Magnetic moments of Gd3Pd20As6 (Fm-3m)

The starting structure is that of Gd3Pd20P6 (Fm-3m), with P replaced by As.

Method
VASP relaxed the atoms and the lattice in PBE+U, with PBE PAW potentials (As, Pd, Gd), a 520 eV cutoff, Gaussian smearing of 0.1 eV, U = 6 eV on Gd f and 4×4×4 k-points along the computed cell's own vectors. The spins are collinear and spin–orbit coupling is left out, so no moment has an orbital part. An atom's moment is the part within a sphere round it, so the atoms' moments needn't add up to the cell's. In a test, a search of spin orders like the one below ended with antiparallel spins for three in four known antiferromagnets, and with parallel ones for seven in eight ferromagnets.

Computing times, on virtual CPUs of a shared server
Method | k-points | Work | Runs | Total CPU time
PBE+U (VASP) | 4×4×4 | 1 cell of 29 atoms, relaxed | 4 | 4.7 h
A total includes any relaxation, mostly from another method's geometry, and further runs for band edges, spin states, other properties or references, whose cells and meshes can differ.

The PBE+U formation energy is against the pure elements, each relaxed by the same method, and has no fitted corrections. In a test on known compounds, such values lay typically 0.05 eV per atom from measured enthalpies, and over 0.18 in one case of ten. It doesn't show whether the crystal is stable against other compounds.

Structure
The crystal is cubic (Fm-3m). Its 29-atom cell in extended XYZ format, in Å:
29
Lattice="0 6.292 6.292 6.292 0 6.292 6.292 6.292 0" pbc="T T T"
As 3.33 6.292 6.292
As 9.254 6.292 6.292
As 6.292 3.33 6.292
As 6.292 9.254 6.292
As 6.292 6.292 3.33
As 6.292 6.292 9.254
Pd 4.818 4.818 4.818
Pd 7.766 7.766 7.766
Pd 7.766 7.766 4.818
Pd 7.766 4.818 7.766
Pd 4.818 4.818 7.766
Pd 4.818 7.766 4.818
Pd 4.818 7.766 7.766
Pd 7.766 4.818 4.818
Pd 0 2.194 2.194
Pd 0 4.098 4.098
Pd 6.292 4.098 2.194
Pd 6.292 2.194 4.098
Pd 2.194 0 2.194
Pd 2.194 6.292 4.098
Pd 4.098 0 4.098
Pd 4.098 6.292 2.194
Pd 2.194 2.194 0
Pd 4.098 4.098 0
Pd 2.194 4.098 6.292
Pd 4.098 2.194 6.292
Gd 3.146 3.146 3.146
Gd 9.438 9.438 9.438
Gd 0 0 0

Spin moments in μB, in the same order of atoms:
PBE+U: 0.00 0.00 0.00 0.00 0.00 0.00 0.00 0.00 0.00 0.00 0.00 0.00 0.00 0.00 0.00 0.00 0.00 0.00 0.00 0.00 0.00 0.00 0.00 0.00 0.00 0.00 6.90 6.90 6.90

Results
Property | Method and value
Net spin moment of the 29-atom cell | PBE+U gives 21.60 μB
Formation energy | PBE+U gives −0.596 eV/atom
Volume | PBE+U gives 17.18 Å³ per atom

In PBE+U the state given has parallel spins, and no gap or one of under 0.1 eV. Its spins started with sizes of 7 μB on Gd. The crystal was first relaxed from a start with parallel spins, and two other patterns of signs were then tried at that geometry. The first state is the one given. The nearest other had antiparallel spins that don't cancel, with a net moment of 7.29 μB for this cell, and lay 3 meV per atom of Gd above it. So small a difference leaves the true order open. The relaxation kept the symmetry of the atoms and their starting spins. Any distortions of under 0.02 Å were then averaged out.